Relaxed structures: NbH

In NbH, one Nb atom in 16 was replaced by V, Sb or Ta. All runs used one cell of 32 atoms, in which the atoms and the lattice relaxed.

NbH (I4/mmm), relaxed in r2SCAN (VASP):
{"group": "I4/mmm", "cell": {"a": 3.213, "c": 3.898}, "sites": [["H", "2b", 0, 0, 0.5], ["Nb", "2a", 0, 0, 0]]}

Sb substituting for Nb in NbH (I4/mmm), 1 in 16, relaxed in r2SCAN (VASP):
{"group": "I4/mmm", "cell": {"a": 8.91, "c": 8.19}, "sites": [["H", "4d", 0, 0.5, 0.25], ["H", "4e", 0, 0, 0.2745], ["H", "8f", 0.25, 0.25, 0.25], ["H", "8i", 0, 0.2847, 0], ["H", "8j", 0, 0.2531, 0.5], ["Nb", "2b", 0, 0, 0.5], ["Nb", "4c", 0, 0.5, 0], ["Nb", "8h", 0.2477, 0.2477, 0], ["Nb", "16n", 0, 0.2506, 0.2544], ["Sb", "2a", 0, 0, 0]]}

Sb substituting for Nb in NbH (I4/mmm), 1 in 16, relaxed in PBEsol (VASP):
{"group": "I4/mmm", "cell": {"a": 8.783, "c": 8.232}, "sites": [["H", "4d", 0, 0.5, 0.25], ["H", "4e", 0, 0, 0.2749], ["H", "8f", 0.25, 0.25, 0.25], ["H", "8i", 0, 0.2827, 0], ["H", "8j", 0, 0.2528, 0.5], ["Nb", "2b", 0, 0, 0.5], ["Nb", "4c", 0, 0.5, 0], ["Nb", "8h", 0.2478, 0.2478, 0], ["Nb", "16n", 0, 0.251, 0.2542], ["Sb", "2a", 0, 0, 0]]}

Ta substituting for Nb in NbH (I4/mmm), 1 in 16, relaxed in r2SCAN (VASP) (doubtful: the cells may differ in a second way, such as a distortion that only some of them made, so their differences needn't come from the stated change):
{"group": "I4/mmm", "cell": {"a": 9.148, "c": 7.716}, "sites": [["H", "4d", 0, 0.5, 0.25], ["H", "4e", 0, 0, 0.2498], ["H", "8f", 0.25, 0.25, 0.25], ["H", "8i", 0, 0.28, 0], ["H", "8j", 0, 0.2265, 0.5], ["Nb", "2b", 0, 0, 0.5], ["Nb", "4c", 0, 0.5, 0], ["Nb", "8h", 0.2492, 0.2492, 0.5], ["Nb", "16n", 0, 0.2496, 0.2476], ["Ta", "2a", 0, 0, 0]]}

Ta substituting for Nb in NbH (I4/mmm), 1 in 16, relaxed in PBEsol (VASP) (doubtful: the cells may differ in a second way, such as a distortion that only some of them made, so their differences needn't come from the stated change):
{"group": "I4/mmm", "cell": {"a": 9.069, "c": 7.676}, "sites": [["H", "4d", 0, 0.5, 0.25], ["H", "4e", 0, 0, 0.25], ["H", "8f", 0.25, 0.25, 0.25], ["H", "8i", 0, 0.2785, 0], ["H", "8j", 0, 0.2288, 0.5], ["Nb", "2b", 0, 0, 0.5], ["Nb", "4c", 0, 0.5, 0], ["Nb", "8h", 0.249, 0.249, 0.5], ["Nb", "16n", 0, 0.2495, 0.2475], ["Ta", "2a", 0, 0, 0]]}
